Orthorhombic CeGdNiZn3 from first principles

This crystal was modelled from La2NiZn3 (Pmm2) by replacing La by Gd, then making a 1 + 1 superlattice of Gd and Ce (001) planes (on the ordered crystal's own axes).

The geometry is from PBEsol (VASP, 500 eV cutoff) under symmetry constraints. Single-point runs followed with v2-sregTM (VASP). Values from the machine-learned potential PET-OMat-S follow a separate relaxation.

Computing times, on virtual CPUs of a shared Intel Xeon server
Method | k-points | One run
PBEsol (VASP) | 10×8×5 | 4.8 min on 16 CPUs
v2-sregTM (VASP) | 10×8×5 | 57 min on 8 CPUs
PET-OMat-S | n/a | under 1 s on 1 CPU
One run is the wall time to compute the 6-atom cell from scratch, at fixed geometry with those k-points, plus any analysis of its bands, orbitals and charges, which differs between methods.

A machine-learned potential finds that this structure, once disturbed, distorts and gains at least 5 meV per atom. PBEsol: Without U the 4f levels lie too near the Fermi level. v2-sregTM: Without U the 4f levels lie too near the Fermi level. v2-sregTM is a simplified and regularised form of Tao and Mo's meta-GGA. The density of states is a broadened average over interpolated bands, and can be 20% or more from the value at the Fermi level itself. The spins were started parallel, and another order may lie lower.

The crystal is orthorhombic (Pmm2). Its primitive cell in POSCAR format:
CeGdNiZn3
1.0
3.3721 0 0
0 4.4512 0
0 0 7.4958
Ni Zn Ce Gd
1 3 1 1
Direct
0.5 0 0.2978
0.5 0 0.6358
0.5 0.5 0.1445
0.5 0.5 0.8048
0 0 0.0026
0 0.5 0.4604

At 0 K, PET-OMat-S finds it unstable, with imaginary vibration in a supercell of 24 atoms (down to 38i cm⁻¹).

Property | Method and value
Formation energy (eV/atom) | PBEsol gives −0.314, PET-OMat-S gives −0.355
Spin moment per atom (μB) | PBEsol gives 1.18, v2-sregTM gives 1.26
Volume per atom (Å³) | PBEsol gives 18.75, PET-OMat-S gives 20.06
Bulk modulus (GPa) | PET-OMat-S gives 60
Density of states within 0.4 eV of E_F (states/eV per atom) | PBEsol gives 1.59, v2-sregTM gives 1.33

It has no band gap in PBEsol, and the states at the Fermi level are mainly Ce f.